Relaxed structures: Mg2Co3Cu3C2

Hydrostatic pressure was applied to Mg2Co3Cu3C2. The atoms and the lattice relaxed at each pressure.

Mg2Co3Cu3C2 (P-4m2), at 2.5 GPa, relaxed in r2SCAN (VASP):
{"group": "P-4m2", "cell": {"a": 3.812, "c": 7.57}, "sites": [["C", "2f", 0.5, 0.5, 0.2538], ["Co", "1c", 0.5, 0.5, 0.5], ["Co", "2g", 0, 0.5, 0.7417], ["Cu", "1b", 0.5, 0.5, 0], ["Cu", "2g", 0, 0.5, 0.2644], ["Mg", "1a", 0, 0, 0], ["Mg", "1d", 0, 0, 0.5]]}

Mg2Co3Cu3C2 (P-4m2), at 2.5 GPa, relaxed in PBEsol (VASP):
{"group": "P-4m2", "cell": {"a": 3.798, "c": 7.552}, "sites": [["C", "2f", 0.5, 0.5, 0.2536], ["Co", "1c", 0.5, 0.5, 0.5], ["Co", "2g", 0, 0.5, 0.7416], ["Cu", "1b", 0.5, 0.5, 0], ["Cu", "2g", 0, 0.5, 0.2638], ["Mg", "1a", 0, 0, 0], ["Mg", "1d", 0, 0, 0.5]]}

Mg2Co3Cu3C2 (P-4m2), at 5 GPa, relaxed in r2SCAN (VASP):
{"group": "P-4m2", "cell": {"a": 3.795, "c": 7.538}, "sites": [["C", "2f", 0.5, 0.5, 0.2536], ["Co", "1c", 0.5, 0.5, 0.5], ["Co", "2g", 0, 0.5, 0.7419], ["Cu", "1b", 0.5, 0.5, 0], ["Cu", "2g", 0, 0.5, 0.2642], ["Mg", "1a", 0, 0, 0], ["Mg", "1d", 0, 0, 0.5]]}

Mg2Co3Cu3C2 (P-4m2), at 5 GPa, relaxed in PBEsol (VASP):
{"group": "P-4m2", "cell": {"a": 3.782, "c": 7.52}, "sites": [["C", "2f", 0.5, 0.5, 0.2534], ["Co", "1c", 0.5, 0.5, 0.5], ["Co", "2g", 0, 0.5, 0.7417], ["Cu", "1b", 0.5, 0.5, 0], ["Cu", "2g", 0, 0.5, 0.2635], ["Mg", "1a", 0, 0, 0], ["Mg", "1d", 0, 0, 0.5]]}

Mg2Co3Cu3C2 (P-4m2), at 7.5 GPa, relaxed in r2SCAN (VASP):
{"group": "P-4m2", "cell": {"a": 3.78, "c": 7.508}, "sites": [["C", "2f", 0.5, 0.5, 0.2534], ["Co", "1c", 0.5, 0.5, 0.5], ["Co", "2g", 0, 0.5, 0.7421], ["Cu", "1b", 0.5, 0.5, 0], ["Cu", "2g", 0, 0.5, 0.2639], ["Mg", "1a", 0, 0, 0], ["Mg", "1d", 0, 0, 0.5]]}

Mg2Co3Cu3C2 (P-4m2), at 7.5 GPa, relaxed in PBEsol (VASP):
{"group": "P-4m2", "cell": {"a": 3.766, "c": 7.49}, "sites": [["C", "2f", 0.5, 0.5, 0.2532], ["Co", "1c", 0.5, 0.5, 0.5], ["Co", "2g", 0, 0.5, 0.7419], ["Cu", "1b", 0.5, 0.5, 0], ["Cu", "2g", 0, 0.5, 0.2633], ["Mg", "1a", 0, 0, 0], ["Mg", "1d", 0, 0, 0.5]]}
